Relaxed structures: SiCN2H5BrCl2

Hydrostatic pressure was applied to SiCN2H5BrCl2. The atoms and the lattice relaxed at each pressure.

SiCN2H5BrCl2 (Pmm2), unstable to distortion according to a learned potential, relaxed in rev-vdW-DF2 (VASP):
{"group": "Pmm2", "cell": {"a": 5.459, "b": 5.729, "c": 5.741}, "sites": [["Br", "1a", 0, 0, 0.3441], ["C", "1d", 0.5, 0.5, 0.5506], ["Cl", "1b", 0, 0.5, 0.93], ["Cl", "1c", 0.5, 0, 0.9278], ["H", "1d", 0.5, 0.5, 0.7408], ["H", "2h", 0.5, 0.1569, 0.5525], ["H", "2h", 0.5, 0.2755, 0.2687], ["N", "2h", 0.5, 0.2979, 0.4454], ["Si", "1a", 0, 0, 0.9421]]}

SiCN2H5BrCl2 (Pmm2), at 0.5 GPa, relaxed in rev-vdW-DF2 (VASP):
{"group": "Pmm2", "cell": {"a": 5.418, "b": 5.705, "c": 5.673}, "sites": [["Br", "1a", 0, 0, 0.3507], ["C", "1d", 0.5, 0.5, 0.5503], ["Cl", "1b", 0, 0.5, 0.9332], ["Cl", "1c", 0.5, 0, 0.9288], ["H", "1d", 0.5, 0.5, 0.7426], ["H", "2h", 0.5, 0.1556, 0.5515], ["H", "2h", 0.5, 0.2753, 0.2647], ["N", "2h", 0.5, 0.2974, 0.4435], ["Si", "1a", 0, 0, 0.9438]]}

SiCN2H5BrCl2 (Pmm2), at 1 GPa, relaxed in rev-vdW-DF2 (VASP):
{"group": "Pmm2", "cell": {"a": 5.38, "b": 5.684, "c": 5.616}, "sites": [["Br", "1a", 0, 0, 0.3558], ["C", "1d", 0.5, 0.5, 0.5502], ["Cl", "1b", 0, 0.5, 0.9355], ["Cl", "1c", 0.5, 0, 0.9294], ["H", "1d", 0.5, 0.5, 0.7445], ["H", "2h", 0.5, 0.1545, 0.5507], ["H", "2h", 0.5, 0.2752, 0.2614], ["N", "2h", 0.5, 0.297, 0.442], ["Si", "1a", 0, 0, 0.9447]]}

SiCN2H5BrCl2 (Pmm2), at 1.5 GPa, relaxed in rev-vdW-DF2 (VASP):
{"group": "Pmm2", "cell": {"a": 5.345, "b": 5.664, "c": 5.568}, "sites": [["Br", "1a", 0, 0, 0.3601], ["C", "1d", 0.5, 0.5, 0.5503], ["Cl", "1b", 0, 0.5, 0.9374], ["Cl", "1c", 0.5, 0, 0.9297], ["H", "1d", 0.5, 0.5, 0.7463], ["H", "2h", 0.5, 0.1535, 0.5501], ["H", "2h", 0.5, 0.2753, 0.2587], ["N", "2h", 0.5, 0.2966, 0.4409], ["Si", "1a", 0, 0, 0.9454]]}

SiCN2H5BrCl2 (Pmm2), at 2 GPa, relaxed in rev-vdW-DF2 (VASP):
{"group": "Pmm2", "cell": {"a": 5.313, "b": 5.646, "c": 5.525}, "sites": [["Br", "1a", 0, 0, 0.364], ["C", "1d", 0.5, 0.5, 0.5505], ["Cl", "1b", 0, 0.5, 0.9391], ["Cl", "1c", 0.5, 0, 0.9299], ["H", "1d", 0.5, 0.5, 0.7479], ["H", "2h", 0.5, 0.1526, 0.5496], ["H", "2h", 0.5, 0.2754, 0.2562], ["N", "2h", 0.5, 0.2963, 0.4399], ["Si", "1a", 0, 0, 0.9459]]}
